Relaxed structures: ZrTiAg

In ZrTiAg, a fraction x of the Ag atoms was replaced by Cu. Every composition used one cell of 12 atoms with 4 of these sites, and the atoms and the lattice relaxed.

ZrTiAg (P4/nmm), relaxed in PBEsol (our DFT code):
{"group": "P4/nmm", "origin": 2, "cell": {"a": 3.458, "c": 9.275}, "sites": [["Ag", "2c", 0.25, 0.25, 0.5787], ["Ti", "2c", 0.25, 0.25, 0.9354], ["Zr", "2c", 0.25, 0.25, 0.2501]]}

ZrTiAg (P4/nmm), relaxed in LDA (VASP):
{"group": "P4/nmm", "origin": 2, "cell": {"a": 3.42, "c": 9.192}, "sites": [["Ag", "2c", 0.25, 0.25, 0.4218], ["Ti", "2c", 0.25, 0.25, 0.0639], ["Zr", "2c", 0.25, 0.25, 0.7501]]}

ZrTiAg (P4/nmm), relaxed in MS-B86bl (VASP):
{"group": "P4/nmm", "origin": 2, "cell": {"a": 3.507, "c": 9.34}, "sites": [["Ag", "2c", 0.25, 0.25, 0.4208], ["Ti", "2c", 0.25, 0.25, 0.0645], ["Zr", "2c", 0.25, 0.25, 0.7482]]}

ZrTiAg (P4/nmm), relaxed in HSE06 (our DFT code):
{"group": "P4/nmm", "origin": 2, "cell": {"a": 3.498, "c": 9.391}, "sites": [["Ag", "2c", 0.25, 0.25, 0.5796], ["Ti", "2c", 0.25, 0.25, 0.9378], ["Zr", "2c", 0.25, 0.25, 0.2495]]}

Zr2Ti2CuAg (P4mm), relaxed in PBEsol (our DFT code):
{"group": "P4mm", "cell": {"a": 3.407, "c": 9.125}, "sites": [["Ag", "1b", 0.5, 0.5, 0.5689], ["Cu", "1a", 0, 0, 0.4193], ["Ti", "1a", 0, 0, 0.0684], ["Ti", "1b", 0.5, 0.5, 0.9379], ["Zr", "1a", 0, 0, 0.7456], ["Zr", "1b", 0.5, 0.5, 0.26]]}

Zr2Ti2CuAg (P4mm), relaxed in LDA (VASP):
{"group": "P4mm", "cell": {"a": 3.368, "c": 9.046}, "sites": [["Ag", "1b", 0.5, 0.5, 0.5682], ["Cu", "1a", 0, 0, 0.4203], ["Ti", "1a", 0, 0, 0.0676], ["Ti", "1b", 0.5, 0.5, 0.9386], ["Zr", "1a", 0, 0, 0.7457], ["Zr", "1b", 0.5, 0.5, 0.2596]]}

Zr2Ti2CuAg (P4mm), relaxed in r2SCAN (our DFT code):
{"group": "P4mm", "cell": {"a": 3.447, "c": 9.208}, "sites": [["Ag", "1b", 0.5, 0.5, 0.5693], ["Cu", "1a", 0, 0, 0.4184], ["Ti", "1a", 0, 0, 0.0678], ["Ti", "1b", 0.5, 0.5, 0.9386], ["Zr", "1a", 0, 0, 0.7448], ["Zr", "1b", 0.5, 0.5, 0.2612]]}

Zr2Ti2CuAg (P4mm), relaxed in MS-B86bl (VASP):
{"group": "P4mm", "cell": {"a": 3.454, "c": 9.188}, "sites": [["Ag", "1b", 0.5, 0.5, 0.5699], ["Cu", "1a", 0, 0, 0.4185], ["Ti", "1a", 0, 0, 0.0685], ["Ti", "1b", 0.5, 0.5, 0.9377], ["Zr", "1a", 0, 0, 0.7441], ["Zr", "1b", 0.5, 0.5, 0.2613]]}

Zr2Ti2CuAg (P4mm), relaxed in HSE06 (our DFT code):
{"group": "P4mm", "cell": {"a": 3.454, "c": 9.215}, "sites": [["Ag", "1b", 0.5, 0.5, 0.5701], ["Cu", "1a", 0, 0, 0.4187], ["Ti", "1a", 0, 0, 0.0665], ["Ti", "1b", 0.5, 0.5, 0.9395], ["Zr", "1a", 0, 0, 0.7463], ["Zr", "1b", 0.5, 0.5, 0.2589]]}

Zr4Ti4Cu3Ag (I4mm), unstable to distortion according to a learned potential, relaxed in r2SCAN (our DFT code):
{"group": "I4mm", "cell": {"a": 4.852, "c": 18.148}, "sites": [["Ag", "2a", 0, 0, 0.4665], ["Cu", "2a", 0, 0, 0.9627], ["Cu", "4b", 0, 0.5, 0.0382], ["Ti", "2a", 0, 0, 0.2801], ["Ti", "2a", 0, 0, 0.7838], ["Ti", "4b", 0, 0.5, 0.2166], ["Zr", "2a", 0, 0, 0.1146], ["Zr", "2a", 0, 0, 0.6208], ["Zr", "4b", 0, 0.5, 0.381]]}

ZrTiCu (P4/nmm), relaxed in PBEsol (our DFT code):
{"group": "P4/nmm", "origin": 2, "cell": {"a": 3.365, "c": 8.902}, "sites": [["Cu", "2c", 0.25, 0.25, 0.4295], ["Ti", "2c", 0.25, 0.25, 0.0663], ["Zr", "2c", 0.25, 0.25, 0.7328]]}

ZrTiCu (P4/nmm), relaxed in r2SCAN (our DFT code):
{"group": "P4/nmm", "origin": 2, "cell": {"a": 3.407, "c": 8.959}, "sites": [["Cu", "2c", 0.25, 0.25, 0.4284], ["Ti", "2c", 0.25, 0.25, 0.066], ["Zr", "2c", 0.25, 0.25, 0.7317]]}

ZrTiCu (P4/nmm), relaxed in MS-B86bl (VASP):
{"group": "P4/nmm", "origin": 2, "cell": {"a": 3.408, "c": 8.97}, "sites": [["Cu", "2c", 0.25, 0.25, 0.4296], ["Ti", "2c", 0.25, 0.25, 0.0671], ["Zr", "2c", 0.25, 0.25, 0.7318]]}

ZrTiCu (P4/nmm), relaxed in HSE06 (our DFT code):
{"group": "P4/nmm", "origin": 2, "cell": {"a": 3.419, "c": 8.962}, "sites": [["Cu", "2c", 0.25, 0.25, 0.4279], ["Ti", "2c", 0.25, 0.25, 0.0651], ["Zr", "2c", 0.25, 0.25, 0.7343]]}
